Relaxed structures: Pd3Bi

Films of Pd3Bi with (100) faces were cut to different thicknesses. Each has the bulk's composition, and bare surfaces. The in-plane lattice was held at the bulk's, and all atoms relaxed.

The (100) surface of Pd3Bi (Pmma), 7.0 Å film, relaxed in r2SCAN:
12
Lattice="5.8001 0 0 0 5.0305 0 0 0 17.6919" pbc="T T F"
Bi 0 1.892 6.438
Pd 1.467 4.361 6.547
Pd 4.333 4.361 6.547
Pd 2.9 1.887 6.56
Pd 0 0 8.846
Bi 2.9 0 8.846
Pd 1.411 2.515 8.846
Pd 4.389 2.515 8.846
Pd 1.467 0.67 11.145
Pd 4.333 0.67 11.145
Pd 2.9 3.143 11.132
Bi 0 3.139 11.254

The (100) surface of Pd3Bi (Pmma), 7.0 Å film, relaxed in PBEsol:
12
Lattice="5.7531 0 0 0 4.9963 0 0 0 17.6919" pbc="T T F"
Bi 0 1.809 6.449
Pd 2.877 1.831 6.579
Pd 1.455 4.274 6.573
Pd 4.298 4.274 6.573
Pd 0 0 8.846
Bi 2.877 0 8.846
Pd 1.399 2.498 8.846
Pd 4.354 2.498 8.846
Pd 1.455 0.722 11.119
Pd 4.298 0.722 11.119
Pd 2.877 3.166 11.113
Bi 0 3.188 11.243

The (100) surface of Pd3Bi (Pmma), 11.7 Å film, relaxed in r2SCAN:
20
Lattice="5.8001 0 0 0 5.0305 0 0 0 22.3837" pbc="T T F"
Bi 0 1.778 6.424
Pd 2.9 1.794 6.494
Pd 1.461 4.276 6.568
Pd 4.339 4.276 6.568
Pd 1.431 2.47 8.806
Pd 4.369 2.47 8.806
Bi 2.9 5.026 8.836
Pd 0 5.005 8.877
Pd 1.45 0.801 11.192
Pd 4.35 0.801 11.192
Bi 0 3.23 11.192
Pd 2.9 3.239 11.192
Pd 0 5.005 13.507
Bi 2.9 5.026 13.548
Pd 1.431 2.47 13.578
Pd 4.369 2.47 13.578
Pd 1.461 4.276 15.815
Pd 4.339 4.276 15.815
Pd 2.9 1.794 15.89
Bi 0 1.778 15.96

The (100) surface of Pd3Bi (Pmma), 11.7 Å film, relaxed in PBEsol:
20
Lattice="5.7531 0 0 0 4.9963 0 0 0 22.3837" pbc="T T F"
Bi 0 1.75 6.456
Pd 2.877 1.776 6.534
Pd 1.453 4.236 6.606
Pd 4.3 4.236 6.606
Pd 1.419 2.459 8.829
Pd 4.334 2.459 8.829
Pd 0 4.977 8.892
Bi 2.877 4.992 8.865
Pd 1.434 0.808 11.192
Pd 4.319 0.808 11.192
Bi 0 3.233 11.192
Pd 2.877 3.216 11.192
Pd 0 4.977 13.492
Bi 2.877 4.992 13.518
Pd 1.419 2.459 13.555
Pd 4.334 2.459 13.555
Pd 2.877 1.776 15.849
Pd 1.453 4.236 15.778
Pd 4.3 4.236 15.778
Bi 0 1.75 15.928

The (100) surface of Pd3Bi (Pmma), 16.4 Å film, relaxed in r2SCAN:
28
Lattice="5.8001 0 0 0 5.0305 0 0 0 27.0756" pbc="T T F"
Bi 0 1.765 6.387
Pd 2.9 1.786 6.46
Pd 1.464 4.271 6.562
Pd 4.336 4.271 6.562
Pd 1.426 2.443 8.769
Pd 4.374 2.443 8.769
Bi 2.9 5.022 8.834
Pd 0 4.984 8.873
Pd 2.9 3.244 11.121
Pd 1.449 0.797 11.199
Pd 4.351 0.797 11.199
Bi 0 3.229 11.174
Pd 0 0 13.538
Bi 2.9 0 13.538
Pd 1.454 2.515 13.538
Pd 4.346 2.515 13.538
Bi 0 1.801 15.902
Pd 1.449 4.233 15.877
Pd 4.351 4.233 15.877
Pd 2.9 1.786 15.954
Pd 0 0.047 18.203
Bi 2.9 0.009 18.242
Pd 1.426 2.587 18.306
Pd 4.374 2.587 18.306
Pd 1.464 0.76 20.513
Pd 4.336 0.76 20.513
Pd 2.9 3.245 20.615
Bi 0 3.265 20.688

The (100) surface of Pd3Bi (Pmma), 16.4 Å film, relaxed in PBEsol:
28
Lattice="5.7531 0 0 0 4.9963 0 0 0 27.0756" pbc="T T F"
Bi 0 1.745 6.443
Pd 2.877 1.776 6.525
Pd 1.456 4.238 6.62
Pd 4.297 4.238 6.62
Pd 1.414 2.441 8.816
Pd 4.339 2.441 8.816
Pd 0 4.964 8.904
Bi 2.877 4.993 8.882
Pd 1.434 0.811 11.216
Pd 4.319 0.811 11.216
Bi 0 3.24 11.195
Pd 2.877 3.229 11.15
Pd 0 0 13.538
Bi 2.877 0 13.538
Pd 1.441 2.498 13.538
Pd 4.312 2.498 13.538
Bi 0 1.756 15.881
Pd 2.877 1.768 15.926
Pd 1.434 4.186 15.86
Pd 4.319 4.186 15.86
Pd 0 0.032 18.171
Bi 2.877 0.004 18.194
Pd 1.414 2.555 18.259
Pd 4.339 2.555 18.259
Pd 1.456 0.759 20.456
Pd 4.297 0.759 20.456
Pd 2.877 3.22 20.55
Bi 0 3.251 20.632

The (100) surface of Pd3Bi (Pmma), 21.1 Å film, relaxed in r2SCAN:
36
Lattice="5.8001 0 0 0 5.0305 0 0 0 31.7674" pbc="T T F"
Bi 0 1.779 6.357
Pd 2.9 1.804 6.433
Pd 1.464 4.287 6.537
Pd 4.336 4.287 6.537
Pd 1.425 2.443 8.74
Pd 4.376 2.443 8.74
Bi 2.9 5.025 8.813
Pd 0 4.983 8.851
Bi 0 3.233 11.147
Pd 2.9 3.238 11.085
Pd 1.452 0.792 11.18
Pd 4.348 0.792 11.18
Pd 0 0.019 13.529
Bi 2.9 0.007 13.535
Pd 1.451 2.539 13.501
Pd 4.349 2.539 13.501
Bi 0 1.789 15.884
Pd 2.9 1.774 15.884
Pd 1.446 4.229 15.884
Pd 4.355 4.229 15.884
Pd 0 0.019 18.238
Bi 2.9 0.007 18.233
Pd 1.451 2.539 18.266
Pd 4.349 2.539 18.266
Pd 1.452 0.792 20.587
Pd 4.348 0.792 20.587
Bi 0 3.233 20.621
Pd 2.9 3.238 20.683
Pd 0 4.983 22.916
Pd 1.425 2.443 23.028
Pd 4.376 2.443 23.028
Bi 2.9 5.025 22.954
Pd 1.464 4.287 25.23
Pd 4.336 4.287 25.23
Pd 2.9 1.804 25.335
Bi 0 1.779 25.411

The (100) surface of Pd3Bi (Pmma), 21.1 Å film, relaxed in PBEsol:
36
Lattice="5.7531 0 0 0 4.9963 0 0 0 31.7674" pbc="T T F"
Bi 0 1.75 6.442
Pd 2.877 1.782 6.523
Pd 1.456 4.243 6.617
Pd 4.297 4.243 6.617
Pd 1.414 2.44 8.814
Pd 4.339 2.44 8.814
Pd 0 4.964 8.904
Bi 2.877 4.993 8.884
Pd 2.877 3.222 11.144
Pd 1.436 0.806 11.221
Pd 4.317 0.806 11.221
Bi 0 3.242 11.192
Pd 0 0.011 13.546
Pd 1.438 2.513 13.527
Pd 4.315 2.513 13.527
Bi 2.877 0.001 13.554
Bi 0 1.748 15.884
Pd 2.877 1.758 15.884
Pd 1.432 4.186 15.884
Pd 4.321 4.186 15.884
Pd 0 0.011 18.221
Bi 2.877 0.001 18.214
Pd 1.438 2.513 18.24
Pd 4.315 2.513 18.24
Pd 1.436 0.806 20.547
Pd 4.317 0.806 20.547
Bi 0 3.242 20.575
Pd 2.877 3.222 20.624
Pd 0 4.964 22.864
Bi 2.877 4.993 22.883
Pd 1.414 2.44 22.953
Pd 4.339 2.44 22.953
Pd 2.877 1.782 25.244
Pd 1.456 4.243 25.15
Pd 4.297 4.243 25.15
Bi 0 1.75 25.325
